Relaxed structures: Ba3CaF8

In Ba3CaF8, every F atom was replaced by H, Cl or Br. Each began in the structure of Ba3CaF8, and the atoms and the lattice relaxed within its symmetry.

Ba3CaF8 (Pm-3m), relaxed in PBE (Quantum ESPRESSO):
{"group": "Pm-3m", "cell": {"a": 6.089}, "sites": [["Ba", "3c", 0, 0.5, 0.5], ["Ca", "1a", 0, 0, 0], ["F", "8g", 0.2366, 0.2366, 0.2366]]}

Ba3CaF8 (Pm-3m), relaxed in r2SCAN (VASP):
{"group": "Pm-3m", "cell": {"a": 6.007}, "sites": [["Ba", "3c", 0, 0.5, 0.5], ["Ca", "1a", 0, 0, 0], ["F", "8g", 0.2361, 0.2361, 0.2361]]}

Ba3CaBr8 (Pm-3m), unstable to distortion according to a learned potential, relaxed in r2SCAN (VASP):
{"group": "Pm-3m", "cell": {"a": 7.583}, "sites": [["Ba", "3c", 0, 0.5, 0.5], ["Br", "8g", 0.2414, 0.2414, 0.2414], ["Ca", "1a", 0, 0, 0]]}
